LiSnBi (F-43m)

This crystal was built from LiMgBi (F-43m) by replacing Mg by Sn.

We optimised the atoms and lattice with plane-wave PBEsol in GPAW, keeping the symmetry. For comparison we relaxed it with the machine-learned potential PET-OMat-S and optB88-vdW (VASP).

Computing times, on virtual CPUs of a shared Intel Xeon server
Method | k-points | One run
PBEsol (GPAW) | 10×10×10 | 79 s on 2 CPUs
optB88-vdW (VASP) | 10×10×10 | not given
HSE06 (VASP) | 6×6×6 | not given
PET-OMat-S | n/a | under 1 s on 1 CPU
One run is the wall time to compute the 3-atom cell from scratch, at fixed geometry with those k-points, plus any analysis of its bands, orbitals and charges, which differs between methods.

A machine-learned potential finds that this structure, once disturbed, distorts and gains at least 33 meV per atom. PBEsol: This metal's shear constants change too much with the k-mesh or smearing to give. The Fermi velocity is from interpolated bands, which at times puts it 10 to 20% too low. The density of states is a broadened average over interpolated bands, and can be 20% or more from the value at the Fermi level itself.

data_LiSnBi
_symmetry_space_group_name_H-M 'F-43m'
_symmetry_Int_Tables_number 216
_cell_length_a 7.178
_cell_length_b 7.178
_cell_length_c 7.178
_cell_angle_alpha 90
_cell_angle_beta 90
_cell_angle_gamma 90
loop_
_atom_site_label
_atom_site_fract_x
_atom_site_fract_y
_atom_site_fract_z
Li1 0 0 0
Sn1 0 0 0.5
Bi1 0.25 0.25 0.25

At 0 K, PET-OMat-S finds it unstable against strain.

Property | PBEsol | PET-OMat-S | optB88-vdW
Formation energy (eV/atom) | −0.085 | −0.103 | −0.106
Volume per atom (Å³) | 30.81 | 32.41 | 32.29
Density of states at E_F (states/eV per atom) | 0.36 | n/a | 0.35
Highest phonon at Γ (cm⁻¹) | 179 | 145 | 165
Mean Fermi velocity (10⁵ m/s) | 6.1 | n/a | 5.6

It has no band gap in PBEsol, and the states at the Fermi level are mainly Sn p and Bi p. Local-orbital optB88-vdW in the program CP2K has no result, as it failed a test of convergence.